Relaxed structures: Ag

In pure Ag, one Ag atom in 27 was replaced by Co or Au. All runs used one cell of 27 atoms, in which the atoms and the lattice relaxed.

Co substituting for Ag in Ag (Fm-3m), 1 in 27, spin-polarized, relaxed in PBE (VASP):
{"group": "Fm-3m", "cell": {"a": 12.385}, "sites": [["Ag", "24e", 0, 0, 0.3333], ["Ag", "32f", 0.1667, 0.1667, 0.3333], ["Ag", "48h", 0, 0.1644, 0.1644], ["Co", "4a", 0, 0, 0]]}
